Monoclinic Sc4GaSeS2 from first principles

The starting structure is a calculated one from the Alexandria database (agm004858460).

Structure relaxed by r2SCAN in a DFT program. Relaxed separately: the hybrid HSE06, PBEsol and the machine-learned potential SevenNet-l3i5.

Computing times, on virtual CPUs of a shared Intel Xeon server
Method | k-points | One run
r2SCAN | 7×11×7 | 2.7 min on 1 CPU
PBEsol | 7×11×7 | 2 min on 1 CPU
r2SCAN+rVV10 | 7×11×7 | 1.8 min on 1 CPU
HSE06 | 6×9×6 | 85 s on 6 CPUs
HSE12s | 6×9×6 | 94 s on 6 CPUs
SevenNet-l3i5 | n/a | under 1 s on 1 CPU
One run is the wall time to compute the 8-atom cell from scratch, at fixed geometry with those k-points, plus any analysis of its bands, orbitals and charges, which differs between methods.

The formation energy's elemental references include the S8 molecule. HSE06 tends to make a metal's bands too wide and its moments too large, so a GGA is often nearer to measurement. The density of states is a broadened average over interpolated bands, and can be 20% or more from the value at the Fermi level itself.

Monoclinic, P2/m (No. 10), with a = 6.609 Å, b = 3.708 Å, c = 6.624 Å, β = 108.8°
S 1e (1/2, 1/2, 0), 1g (1/2, 0, 1/2)
Sc 2m (0.742, 0, 0.236), 2n (0.257, 1/2, 0.250)
Ga 1a (0, 0, 0)
Se 1f (0, 1/2, 1/2)

Property | r2SCAN | HSE06 | PBEsol | SevenNet-l3i5
Formation energy (eV/atom) | −1.692 | −1.615 | −1.566 | −1.496
Volume per atom (Å³) | 19.21 | 19.08 | 18.45 | 19.61
Bulk modulus (GPa) | 88 | n/a | 92 | 89
Density of states at E_F (states/eV per atom) | 0.40 | 0.33 | 0.43 | n/a
Shear modulus (GPa) | 53 | n/a | 52 | 38
Debye temperature from elasticity (K) | 437 | n/a | 431 | 372
Highest phonon at Γ (cm⁻¹) | n/a | n/a | 319 | 310

It has no band gap in r2SCAN, and the states at the Fermi level are mainly Sc d. It has none in HSE06 or HSE12s either.

At 0 K, PBEsol finds no imaginary vibration at the zone centre.